Relaxed structures: TaNb4VC3

One point defect at a time was put into TaNb4VC3: C vacancy (next to 4 Nb and 2 Ta); V vacancy. The perfect cell has 36 atoms. Its lattice was held, and the atoms relaxed.

TaNb4VC3 (P1), relaxed in r2SCAN:
36
Lattice="-0.0633 6.2223 4.912 0.0633 6.2223 -4.912 -7.9751 -1.5556 0.103" pbc="T T T"
V -1.685 6.222 -3.77
Nb -4.302 4.666 -3.57
Nb -7.059 6.222 -3.574
Nb -0.933 1.556 -1.295
Nb -0.933 4.667 -1.295
Nb -0.933 7.779 -1.295
Nb -3.543 3.112 -1.16
Nb -3.543 6.223 -1.16
Nb -3.543 9.334 -1.16
Ta -6.212 1.556 -1.135
Ta -6.212 4.667 -1.135
Ta -6.212 7.778 -1.135
C -0.042 3.111 -0.015
C -0.042 6.222 -0.015
C -0.042 9.333 -0.015
C -5.329 0 0.106
C -2.605 1.556 0.088
C -5.329 3.111 0.106
C -2.605 4.667 0.088
C -5.329 6.222 0.106
C -2.605 7.778 0.088
C -5.329 9.334 0.106
C -2.605 10.889 0.088
V -1.748 3.111 1.142
V -1.748 6.222 1.142
V -1.748 9.333 1.142
Nb -4.365 1.555 1.342
Nb -7.122 3.11 1.338
Nb -4.365 4.666 1.342
Nb -7.122 6.222 1.338
Nb -4.365 7.777 1.342
Nb -7.122 9.333 1.338
Nb -0.997 4.667 3.617
Ta -6.276 4.667 3.777
Nb -3.607 6.223 3.752
C -0.105 6.222 4.897

TaNb4VC3 (P1), relaxed in PBEsol:
36
Lattice="-0.1116 6.2016 4.8762 0.1116 6.2016 -4.8762 -7.8985 -1.5504 0.1818" pbc="T T T"
V -1.607 6.201 -3.739
Nb -4.192 4.651 -3.495
Nb -6.937 6.201 -3.481
Nb -0.941 1.551 -1.287
Nb -0.941 4.652 -1.287
Nb -0.941 7.753 -1.287
Ta -6.161 1.551 -1.058
Nb -3.523 3.101 -1.102
Ta -6.161 4.652 -1.058
Nb -3.523 6.202 -1.102
Ta -6.161 7.753 -1.058
Nb -3.523 9.303 -1.102
C -0.044 3.101 -0.024
C -0.044 6.201 -0.024
C -0.044 9.302 -0.024
C -2.578 1.55 0.11
C -2.578 4.651 0.11
C -2.578 7.752 0.11
C -2.578 10.853 0.11
C -5.276 0 0.174
C -5.276 3.101 0.174
C -5.276 6.202 0.174
C -5.276 9.302 0.174
V -1.718 3.1 1.137
V -1.718 6.201 1.137
V -1.718 9.302 1.137
Nb -4.304 1.55 1.381
Nb -7.049 3.1 1.395
Nb -4.304 4.651 1.381
Nb -7.049 6.201 1.395
Nb -4.304 7.752 1.381
Nb -7.049 9.302 1.395
Nb -1.053 4.652 3.59
Ta -6.272 4.652 3.818
Nb -3.635 6.202 3.775
C -0.156 6.201 4.852

TaNb4VC3 (P1), relaxed in r2SCAN+D3(BJ)-ATM:
36
Lattice="-0.0668 6.2091 4.8992 0.0668 6.2091 -4.8992 -7.9527 -1.5523 0.1087" pbc="T T T"
V -1.675 6.209 -3.756
Nb -4.284 4.656 -3.554
Nb -7.036 6.208 -3.558
Nb -0.933 1.553 -1.297
Nb -0.933 4.657 -1.297
Nb -0.933 7.762 -1.297
Nb -3.534 3.105 -1.155
Nb -3.534 6.21 -1.155
Nb -3.534 9.314 -1.155
Ta -6.195 1.553 -1.129
Ta -6.195 4.657 -1.129
Ta -6.195 7.762 -1.129
C -0.042 3.105 -0.016
C -0.042 6.209 -0.016
C -0.042 9.314 -0.016
C -5.314 0 0.112
C -2.597 1.552 0.091
C -5.314 3.105 0.112
C -2.597 4.657 0.091
C -5.314 6.209 0.112
C -2.597 7.761 0.091
C -5.314 9.314 0.112
C -2.597 10.866 0.091
V -1.742 3.104 1.143
V -1.742 6.209 1.143
V -1.742 9.313 1.143
Nb -4.351 1.552 1.345
Nb -7.102 3.104 1.341
Nb -4.351 4.656 1.345
Nb -7.102 6.208 1.341
Nb -4.351 7.761 1.345
Nb -7.102 9.313 1.341
Nb -1 4.657 3.603
Nb -3.6 6.21 3.744
Ta -6.262 4.657 3.77
C -0.109 6.209 4.883

A neutral C vacancy (next to 4 Nb and 2 Ta) in TaNb4VC3 (P1), 36-atom cell, relaxed in r2SCAN:
35
Lattice="-0.0633 6.2223 4.912 0.0633 6.2223 -4.912 -7.9751 -1.5556 0.103" pbc="T T T"
V -1.669 6.229 -3.783
Nb -6.936 6.219 -3.627
Nb -4.273 4.587 -3.523
Nb -0.952 1.548 -1.29
Nb -0.945 4.667 -1.297
Nb -0.937 7.78 -1.319
Ta -6.239 1.615 -1.181
Nb -3.552 3.108 -1.161
Nb -3.56 6.224 -1.183
Nb -3.557 9.337 -1.165
Ta -6.221 4.679 -1.122
Ta -6.229 7.768 -1.126
C -0.031 3.105 -0.033
C -0.04 6.227 -0.022
C -0.046 9.333 -0.021
C -2.607 1.558 0.097
C -5.321 3.13 0.112
C -2.602 4.675 0.086
C -5.325 6.224 0.111
C -2.598 7.771 0.08
C -5.33 9.314 0.109
C -2.624 10.886 0.102
V -1.702 3.112 1.133
V -1.72 6.226 1.128
V -1.733 9.32 1.136
Nb -7.1 3.097 1.341
Nb -4.339 4.689 1.342
Nb -4.345 7.757 1.337
Nb -7.108 9.345 1.338
Nb -4.328 1.638 1.39
Nb -7.102 6.223 1.352
Nb -1.045 4.674 3.624
Ta -6.316 4.604 3.73
Nb -3.792 6.224 3.857
C -0.113 6.223 4.887

A neutral C vacancy (next to 4 Nb and 2 Ta) in TaNb4VC3 (P1), 36-atom cell, relaxed in PBEsol:
35
Lattice="-0.1116 6.2016 4.8762 0.1116 6.2016 -4.8762 -7.8985 -1.5504 0.1818" pbc="T T T"
V -1.596 6.21 -3.739
Nb -6.782 6.197 -3.551
Nb -4.183 4.576 -3.456
Nb -0.956 1.542 -1.269
Nb -0.942 4.651 -1.277
Nb -0.938 7.754 -1.296
Ta -6.187 1.612 -1.116
Nb -3.523 3.1 -1.105
Ta -6.166 4.666 -1.057
Nb -3.529 6.202 -1.127
Ta -6.175 7.739 -1.06
Nb -3.528 9.305 -1.11
C -0.032 3.091 -0.035
C -0.038 6.207 -0.027
C -0.048 9.303 -0.026
C -2.586 1.549 0.121
C -2.574 4.658 0.115
C -2.572 7.745 0.107
C -2.602 10.853 0.128
C -5.268 3.121 0.168
C -5.268 6.204 0.168
C -5.276 9.282 0.166
V -1.678 3.093 1.142
V -1.689 6.205 1.14
V -1.709 9.295 1.146
Nb -4.285 1.628 1.421
Nb -7.032 3.087 1.393
Nb -4.29 4.673 1.377
Nb -7.026 6.205 1.405
Nb -4.293 7.733 1.373
Nb -7.04 9.312 1.391
Nb -1.094 4.66 3.607
Ta -6.315 4.586 3.76
Nb -3.827 6.203 3.884
C -0.163 6.204 4.85

A neutral C vacancy (next to 4 Nb and 2 Ta) in TaNb4VC3 (P1), 36-atom cell, relaxed in r2SCAN+D3(BJ)-ATM:
35
Lattice="-0.0668 6.2091 4.8992 0.0668 6.2091 -4.8992 -7.9527 -1.5523 0.1087" pbc="T T T"
V -1.658 6.216 -3.768
Nb -6.902 6.205 -3.615
Nb -4.257 4.578 -3.509
Nb -0.952 1.545 -1.291
Nb -0.945 4.657 -1.297
Nb -0.937 7.763 -1.32
Ta -6.222 1.611 -1.175
Nb -3.543 3.101 -1.156
Nb -3.551 6.21 -1.179
Nb -3.548 9.317 -1.161
Ta -6.205 4.669 -1.117
Ta -6.212 7.751 -1.121
C -0.032 3.098 -0.034
C -0.041 6.214 -0.023
C -0.047 9.313 -0.022
C -2.599 1.554 0.1
C -5.306 3.124 0.117
C -2.595 4.665 0.089
C -5.31 6.21 0.116
C -2.591 7.755 0.082
C -5.314 9.294 0.113
C -2.615 10.863 0.104
V -1.696 3.105 1.134
V -1.715 6.212 1.129
V -1.728 9.3 1.137
Nb -7.081 3.091 1.345
Nb -4.325 4.68 1.345
Nb -4.331 7.74 1.341
Nb -7.089 9.325 1.341
Nb -4.315 1.633 1.391
Nb -7.082 6.21 1.356
Nb -1.048 4.664 3.61
Ta -6.302 4.595 3.723
Nb -3.792 6.21 3.854
C -0.117 6.21 4.873

A neutral V vacancy in TaNb4VC3 (P1), 36-atom cell, relaxed in r2SCAN:
35
Lattice="-0.0633 6.2223 4.912 0.0633 6.2223 -4.912 -7.9751 -1.5556 0.103" pbc="T T T"
Nb -4.267 4.664 -3.58
Nb -7.066 6.192 -3.606
Nb -0.95 1.526 -1.254
Nb -0.939 4.652 -1.291
Nb -0.941 7.784 -1.295
Nb -3.561 3.146 -1.19
Nb -3.545 9.291 -1.19
Ta -6.196 1.55 -1.133
Ta -6.243 4.664 -1.137
Nb -3.582 6.223 -1.111
Ta -6.232 7.781 -1.133
C -0.045 3.11 -0.017
C -0.04 6.216 -0.013
C -0.055 9.337 -0.015
C -5.302 0.006 0.122
C -2.626 1.638 0.077
C -5.332 3.11 0.11
C -2.615 4.667 0.103
C -5.349 6.22 0.116
C -2.62 7.775 0.107
C -5.333 9.33 0.113
C -2.625 10.802 0.075
V -1.765 3.121 1.123
V -1.742 6.225 1.144
V -1.767 9.326 1.126
Nb -4.329 1.561 1.329
Nb -7.125 3.109 1.332
Nb -7.14 6.223 1.33
Nb -7.149 9.37 1.314
Nb -4.366 4.671 1.363
Nb -4.375 7.772 1.369
Ta -6.215 4.674 3.744
Nb -1.013 4.706 3.652
Nb -3.529 6.222 3.824
C -7.998 4.673 4.939

A neutral V vacancy in TaNb4VC3 (P1), 36-atom cell, relaxed in PBEsol:
35
Lattice="-0.1116 6.2016 4.8762 0.1116 6.2016 -4.8762 -7.8985 -1.5504 0.1818" pbc="T T T"
Nb -4.169 4.649 -3.509
Nb -6.943 6.169 -3.515
Nb -0.94 4.639 -1.278
Nb -0.943 7.758 -1.28
Nb -0.947 1.524 -1.247
Ta -6.144 1.544 -1.064
Nb -3.536 3.132 -1.131
Ta -6.186 4.649 -1.064
Nb -3.56 6.203 -1.058
Ta -6.181 7.756 -1.061
Nb -3.523 9.266 -1.131
C -0.046 3.102 -0.025
C -0.048 6.195 -0.025
C -0.06 9.303 -0.022
C -2.585 1.618 0.121
C -2.589 4.649 0.121
C -2.594 7.751 0.125
C -2.583 10.782 0.121
C -5.248 0.005 0.177
C -5.275 3.1 0.172
C -5.297 6.201 0.18
C -5.278 9.3 0.174
V -1.732 3.117 1.128
V -1.716 6.201 1.141
V -1.737 9.286 1.131
Nb -4.28 1.556 1.363
Nb -7.05 3.1 1.387
Nb -4.314 4.657 1.4
Nb -7.067 6.199 1.385
Nb -4.322 7.746 1.402
Nb -7.074 9.339 1.366
Nb -1.061 4.687 3.623
Ta -6.209 4.658 3.779
Nb -3.551 6.202 3.837
C -7.986 4.656 4.981

A neutral V vacancy in TaNb4VC3 (P1), 36-atom cell, relaxed in r2SCAN+D3(BJ)-ATM:
35
Lattice="-0.0668 6.2091 4.8992 0.0668 6.2091 -4.8992 -7.9527 -1.5523 0.1087" pbc="T T T"
Nb -4.25 4.655 -3.562
Nb -7.046 6.179 -3.59
Nb -0.949 1.524 -1.257
Nb -0.94 4.644 -1.295
Nb -0.942 7.765 -1.297
Nb -3.55 3.137 -1.183
Nb -3.535 9.273 -1.183
Ta -6.179 1.547 -1.128
Ta -6.225 4.654 -1.132
Nb -3.571 6.21 -1.106
Ta -6.214 7.765 -1.128
C -0.045 3.104 -0.02
C -0.04 6.202 -0.016
C -0.055 9.316 -0.017
C -5.288 0.007 0.127
C -2.616 1.631 0.082
C -5.316 3.103 0.115
C -2.606 4.656 0.106
C -5.334 6.207 0.12
C -2.611 7.759 0.11
C -5.318 9.311 0.119
C -2.614 10.782 0.081
V -1.757 3.114 1.126
V -1.735 6.211 1.146
V -1.759 9.307 1.129
Nb -4.315 1.556 1.334
Nb -7.106 3.103 1.334
Nb -7.12 6.21 1.332
Nb -7.132 9.351 1.316
Nb -4.352 4.661 1.367
Nb -4.361 7.755 1.372
Nb -1.016 4.695 3.636
Ta -6.203 4.664 3.737
Nb -3.524 6.208 3.815
C -7.983 4.663 4.931
